Relaxed structures: K5AuSb2

In K5AuSb2, every K atom was replaced by Na, Rb or Cs. Each began in the structure of K5AuSb2, and the atoms and the lattice relaxed within its symmetry.

K5AuSb2 (R-3m), relaxed in PBE (VASP):
{"group": "R-3m", "cell": {"a": 6.007, "c": 29.157}, "sites": [["Au", "3a", 0, 0, 0], ["K", "3b", 0, 0, 0.5], ["K", "6c", 0, 0, 0.2175], ["K", "6c", 0, 0, 0.3684], ["Sb", "6c", 0, 0, 0.0918]]}

Rb5AuSb2 (R-3m), held on the lattice of K5AuSb2, relaxed in PBE (VASP):
{"group": "R-3m", "cell": {"a": 6.007, "c": 29.156}, "sites": [["Au", "3a", 0, 0, 0], ["Rb", "3b", 0, 0, 0.5], ["Rb", "6c", 0, 0, 0.2171], ["Rb", "6c", 0, 0, 0.3654], ["Sb", "6c", 0, 0, 0.0913]]}
